Relaxed structures: Hf5Zr2N2

Films of Hf5Zr2N2 with (010) faces were cut to different thicknesses. Each has the bulk's composition, and bare surfaces. Indices refer to the conventional cell of the ordered crystal (C2/m). The in-plane lattice was held at the bulk's, and all atoms relaxed.

Hf5Zr2N2 (C2/m), relaxed in PBEsol:
{"group": "C2/m", "cell": {"a": 10.157, "b": 4.41, "c": 7.167, "beta": 98.17}, "sites": [["Hf", "2a", 0, 0, 0], ["Hf", "4i", 0.1422, 0, 0.4188], ["Hf", "4i", 0.2168, 0.5, 0.1343], ["N", "4i", 0.2109, 0, 0.1411], ["Zr", "4i", 0.0765, 0.5, 0.7064]]}

The (010) surface of Hf5Zr2N2 (C2/m), 4.4 Å film, relaxed in r2SCAN:
18
Lattice="7.2557 0.0015 0 -1.4603 10.163 0 0 0 15.2051" pbc="T T F"
N 5.826 2.986 6.303
N -0.031 7.178 6.303
Zr 5.118 0.816 6.502
Zr 0.677 9.349 6.502
Hf 0.68 2.281 6.598
Hf 5.116 7.884 6.598
Hf 3.729 3.659 6.701
Hf -0.73 5.081 6.714
Hf 2.066 6.505 6.701
Hf 0 0 8.491
Hf 2.796 1.424 8.505
Hf 2.999 8.741 8.505
Hf 5.846 2.802 8.608
Hf -0.05 7.362 8.608
Zr 1.407 4.267 8.704
Zr 4.388 5.897 8.704
N 0.699 2.097 8.902
N 5.096 8.068 8.902

The (010) surface of Hf5Zr2N2 (C2/m), 4.4 Å film, relaxed in PBEsol:
18
Lattice="7.1671 0.0003 0 -1.4441 10.0535 0 0 0 15.2051" pbc="T T F"
N 5.751 2.939 6.312
N -0.028 7.115 6.312
Zr 5.056 0.798 6.509
Zr 0.667 9.255 6.509
Hf 0.682 2.248 6.603
Hf 5.041 7.806 6.603
Hf 3.671 3.617 6.693
Hf -0.722 5.027 6.701
Hf 2.052 6.437 6.693
Hf 0 0 8.504
Hf 2.774 1.41 8.513
Hf 2.949 8.644 8.513
Hf 5.764 2.779 8.602
Hf -0.041 7.274 8.602
Zr 1.389 4.229 8.696
Zr 4.334 5.825 8.696
N 0.694 2.088 8.894
N 5.029 7.965 8.894

The (010) surface of Hf5Zr2N2 (C2/m), 6.6 Å film, relaxed in r2SCAN:
27
Lattice="7.2557 0.0015 0 -1.4603 10.163 0 0 0 17.4102" pbc="T T F"
N 5.835 2.969 6.304
N -0.039 7.195 6.304
Zr 5.096 0.82 6.558
Hf 0.64 2.24 6.625
Hf 3.772 3.616 6.606
Hf 2.023 6.548 6.606
Hf 5.156 7.925 6.625
Zr 0.699 9.345 6.558
Hf -0.73 5.081 6.681
Hf 0 0 8.705
Hf 2.877 1.461 8.705
N 0.724 2.161 8.705
Hf 5.821 2.857 8.705
Zr 1.484 4.356 8.705
Zr 4.311 5.809 8.705
Hf -0.025 7.308 8.705
N 5.072 8.004 8.705
Hf 2.918 8.704 8.705
Hf -0.73 5.081 10.73
Hf 0.64 2.24 10.785
Hf 3.772 3.616 10.804
Hf 2.023 6.548 10.804
Hf 5.156 7.925 10.785
Zr 5.096 0.82 10.852
Zr 0.699 9.345 10.852
N 5.835 2.969 11.106
N -0.039 7.195 11.106

The (010) surface of Hf5Zr2N2 (C2/m), 6.6 Å film, relaxed in PBEsol:
27
Lattice="7.1671 0.0003 0 -1.4441 10.0535 0 0 0 17.4102" pbc="T T F"
N 5.756 2.924 6.323
N -0.033 7.129 6.323
Zr 5.031 0.802 6.582
Hf 0.637 2.212 6.629
Hf 3.706 3.576 6.617
Hf 2.017 6.477 6.617
Hf 5.086 7.842 6.629
Zr 0.692 9.251 6.582
Hf -0.722 5.027 6.681
Hf 0 0 8.705
Hf 2.846 1.448 8.705
N 0.711 2.148 8.705
Hf 5.74 2.829 8.705
Zr 1.463 4.317 8.705
Zr 4.26 5.737 8.705
Hf -0.017 7.224 8.705
N 5.012 7.906 8.705
Hf 2.877 8.605 8.705
Hf -0.722 5.027 10.729
Zr 5.031 0.802 10.828
Hf 0.637 2.212 10.781
Hf 3.706 3.576 10.794
Hf 2.017 6.477 10.794
Hf 5.086 7.842 10.781
Zr 0.692 9.251 10.828
N 5.756 2.924 11.087
N -0.033 7.129 11.087

The (010) surface of Hf5Zr2N2 (C2/m), 8.8 Å film, relaxed in r2SCAN:
36
Lattice="7.2557 0.0015 0 -1.4603 10.163 0 0 0 19.6153" pbc="T T F"
N 5.853 2.978 6.267
N -0.057 7.187 6.267
Zr 5.126 0.818 6.485
Zr 0.67 9.346 6.485
Hf 0.659 2.262 6.606
Hf 3.771 3.626 6.566
Hf -0.73 5.081 6.631
Hf 2.024 6.538 6.566
Hf 5.136 7.902 6.606
Hf 2.859 1.424 8.539
Hf 2.937 8.741 8.539
Hf 0 0 8.58
Zr 1.512 4.325 8.628
Zr 4.283 5.839 8.628
Hf 5.848 2.879 8.693
Hf -0.052 7.285 8.693
N 0.743 2.141 8.767
N 5.053 8.024 8.767
N 5.783 2.942 10.848
N 0.013 7.222 10.848
Hf 0.678 2.204 10.923
Hf 5.118 7.961 10.923
Zr 5.014 0.758 10.987
Hf -0.73 5.081 11.036
Zr 0.782 9.406 10.987
Hf 3.667 3.659 11.077
Hf 2.128 6.505 11.077
Hf 0 0 12.984
Hf 2.755 1.457 13.05
Hf 5.866 2.821 13.01
Hf -0.071 7.344 13.01
Hf 3.041 8.708 13.05
Zr 1.4 4.265 13.13
Zr 4.396 5.9 13.13
N 0.673 2.105 13.349
N 5.123 8.059 13.349

The (010) surface of Hf5Zr2N2 (C2/m), 8.8 Å film, relaxed in PBEsol:
36
Lattice="7.1671 0.0003 0 -1.4441 10.0535 0 0 0 19.6153" pbc="T T F"
N 5.771 2.926 6.306
N -0.048 7.128 6.306
Zr 5.052 0.808 6.521
Zr 0.671 9.246 6.521
Hf 0.655 2.234 6.619
Hf 3.71 3.586 6.601
Hf -0.722 5.027 6.641
Hf 2.013 6.468 6.601
Hf 5.068 7.82 6.619
Hf 0 0 8.64
Hf 2.823 1.413 8.589
Hf 2.9 8.641 8.589
Hf 5.776 2.847 8.714
Zr 1.468 4.295 8.673
Zr 4.255 5.759 8.673
Hf -0.053 7.207 8.714
N 0.73 2.135 8.752
N 4.993 7.919 8.752
Zr 4.977 0.732 10.943
Hf 0.669 2.18 10.902
N 5.715 2.892 10.863
N 0.008 7.162 10.863
Hf 5.054 7.874 10.902
Zr 0.746 9.321 10.943
Hf 3.623 3.614 11.027
Hf -0.722 5.027 10.976
Hf 2.1 6.44 11.027
Hf 0 0 12.975
Hf 2.735 1.441 13.014
Hf 5.79 2.793 12.997
Hf -0.067 7.261 12.997
Hf 2.988 8.613 13.014
Zr 1.393 4.219 13.094
Zr 4.33 5.835 13.094
N 0.674 2.101 13.309
N 5.049 7.953 13.309
